Computed properties of Ta2ReS2Se4 (P3m1)

This crystal was built from Ta2WS2Se4 (P3m1) by replacing W by Re.

Method
r2SCAN+D3(BJ): meta-GGA DFT (VASP), gave the structure
rev-vdW-DF2: plane-wave DFT (VASP), relaxed for itself
RPA@r2SCAN: random-phase approximation (VASP), at the r2SCAN+D3(BJ) geometry
vdW-DF2: plane-wave DFT (VASP), relaxed for itself

Computing times, on virtual CPUs of a shared Intel Xeon server
Method | k-points | One run
r2SCAN+D3(BJ) (VASP) | 10×10×2 | not given
r2SCAN+D3(BJ) (GPAW) | 10×10×2 | 4.1 min on 6 CPUs
rev-vdW-DF2 (VASP) | 10×10×2 | not given
vdW-DF2 (VASP) | 10×10×2 | not given
TPSS (VASP) | 10×10×2 | not given
RPA@r2SCAN (VASP) | n/a | not given
One run is the wall time to compute the 9-atom cell from scratch, at fixed geometry with those k-points, plus any analysis of its bands, orbitals and charges, which differs between methods. The RPA's time for a cell covers about twenty starts of its program, on the primitive cell and several k-meshes, which count as one run.

A machine-learned potential finds that this structure, once disturbed, distorts and gains at least 24 meV per atom. The formation energy's elemental references include the S8 molecule. The RPA's numerical error is about 5 meV per atom in a crystal with a clear gap and 15 in one without, or at times three times that, so it doesn't resolve smaller differences. vdW-DF2 is the second nonlocal van der Waals functional, made for molecules. The density of states is a broadened average over interpolated bands, and can be 20% or more from the value at the Fermi level itself.

Structure
The crystal is trigonal (P3m1). Its primitive cell in extended XYZ format, in Å:
9
Lattice="3.3867 0 0 -1.6934 2.933 0 0 0 19.3655" pbc="T T T"
S 0 1.955 11.199
S 0 1.955 14.027
Se 0 0 4.795
Se 0 0 8.154
Se 0 1.955 1.643
Se 0 1.955 17.648
Ta 0 0 19.331
Ta 0 1.955 6.471
Re 0 0 12.617

Properties
Property | r2SCAN+D3(BJ) | rev-vdW-DF2 | RPA@r2SCAN | vdW-DF2
Formation energy (eV/atom) | −0.724 | −0.647 | −0.702 | −0.581
Volume per atom (Å³) | 21.37 | 21.35 | n/a | 24.00
Density of states at E_F (states/eV per atom) | 0.69 | 0.74 | n/a | 0.81

It has no band gap in r2SCAN+D3(BJ), and the states at the Fermi level are mainly Ta d and Re d.